Computed properties of Fe2CuPtNi4 (P2/m)

This crystal was derived from CoPtNi2 (P2/m; itself made from Ni by substitution) by replacing Co by Fe, then making a 1 + 1 superlattice of Pt and Cu (001) planes (on the ordered crystal's own axes).

PBE: plane-wave DFT (VASP), gave the structure
SevenNet-0: machine-learned potential, relaxed for itself
LAK: meta-GGA DFT (VASP), at the PBE geometry

Computing times, on virtual CPUs of a shared server
Method | k-points | Work | Runs | Total CPU time
PBE (VASP) | 11×7×2 to 8×13×8 | 4 cells of 4 to 16 atoms, relaxed | 30 | 17 h
LAK (VASP) | 13×8×4 or 8×13×8 | 3 cells of 4 to 8 atoms, fixed geometry | 10 | 8 h
SevenNet-0 | n/a | 4 cells of 4 to 16 atoms, relaxed, some with phonons and elastic constants | 97 | 1.4 min
This crystal was computed as one of a series. A total includes any relaxation, mostly from another method's geometry, and further runs for band edges, spin states, other properties or references, whose cells and meshes can differ.

The density of states is a broadened average over interpolated bands, and can be 20% or more from the value at the Fermi level itself. The spins were started parallel, and another order may lie lower.

The crystal is monoclinic (P2/m). Its primitive cell in extended XYZ format, in Å:
8
Lattice="0 -2.6029 0 -4.4155 0 0.0274 -1.4252 0 -8.3679" pbc="T T T"
Fe -4.382 0 -6.305
Fe -1.459 0 -2.036
Ni 0 0 0
Ni -2.92 0 -4.17
Ni -2.202 -1.301 -6.316
Ni -3.639 -1.301 -2.024
Cu -2.208 -1.301 0.014
Pt -0.713 -1.301 -4.184

At 0 K, SevenNet-0 finds no imaginary vibration in a supercell of 64 atoms.

Property | PBE | SevenNet-0 | LAK
Formation energy (eV/atom) | −0.016 | 0.006 | n/a
Spin moment per atom (μB) | 1.05 | n/a | 1.19
Volume per atom (Å³) | 12.03 | 11.83 | n/a
Bulk modulus (GPa) | n/a | 204 | n/a
Density of states within 0.4 eV of E_F (states/eV per atom) | 1.08 | n/a | 0.73

It has no band gap in PBE, and the states at the Fermi level are mainly Ni d and Fe d.